Relaxed structures: ZnGePAs

In ZnGePAs, a fraction x of the As atoms was replaced by Sb. Every composition used one cell of 8 atoms with 2 of these sites, and the atoms and the lattice relaxed.

ZnGePAs (Cc), relaxed in WC (GPAW):
{"group": "Cc", "cell": {"a": 7.844, "b": 7.845, "c": 6.717, "beta": 125.38}, "sites": [["As", "4a", 0.3672, 0.3774, 0.7502], ["Ge", "4a", 0.4857, 0.1203, 0.9999], ["P", "4a", 0.3663, 0.1233, 0.2497], ["Zn", "4a", 0.4999, 0.3648, 0.5002]]}

ZnGePAs (Cc), relaxed in CAM-B3LYP (our DFT code):
{"group": "Cc", "cell": {"a": 7.897, "b": 7.898, "c": 6.744, "beta": 125.5}, "sites": [["As", "4a", 0.364, 0.3736, 0.7502], ["Ge", "4a", 0.4864, 0.1203, 0.9999], ["P", "4a", 0.3699, 0.1203, 0.2498], ["Zn", "4a", 0.499, 0.3665, 0.5001]]}

Zn2Ge2P2SbAs (P1), relaxed in HSE06 (our DFT code):
8
Lattice="4.0391 -4.0406 0.0279 4.023 4.0244 0.0039 -3.9811 -0.0087 5.5673" pbc="T T T"
Zn 3.938 -2.952 0.087
Ge 4.229 0.961 0.051
As 0.117 -1.021 1.4
P 4.091 -0.969 1.415
Zn 2.036 2.834 2.726
Ge 2.161 -0.894 2.767
Sb -1.913 0.985 4.176
P 2.111 0.972 4.193

Zn2Ge2P2SbAs (P1), relaxed in WC (GPAW):
8
Lattice="4.0039 -4.0053 0.0212 3.9943 3.9957 0.0033 -3.9545 -0.0077 5.5579" pbc="T T T"
Ge 4.2 0.96 0.046
Zn 3.902 -2.919 0.083
As 0.087 -0.986 1.397
P 4.08 -0.982 1.406
Zn 2.015 2.808 2.717
Ge 2.144 -0.884 2.761
Sb -1.923 0.954 4.169
P 2.117 0.992 4.182

Zn2Ge2P2SbAs (P1), relaxed in CAM-B3LYP (our DFT code):
8
Lattice="4.036 -4.0374 0.0249 4.0222 4.0235 0.0023 -3.9824 -0.0089 5.5811" pbc="T T T"
Zn 3.947 -2.956 0.075
Ge 4.222 0.963 0.05
As 0.115 -1.024 1.402
P 4.085 -0.969 1.416
Zn 2.039 2.848 2.741
Ge 2.154 -0.897 2.769
Sb -1.911 0.991 4.186
P 2.103 0.969 4.201

ZnGePSb (Cc), relaxed in CAM-B3LYP (our DFT code):
{"group": "Cc", "cell": {"a": 8.215, "b": 8.22, "c": 6.965, "beta": 125.19}, "sites": [["Ge", "4a", 0.4748, 0.1094, 0], ["P", "4a", 0.3679, 0.1209, 0.2502], ["Sb", "4a", 0.3649, 0.3756, 0.7497], ["Zn", "4a", 0.0116, 0.1462, 0.0001]]}
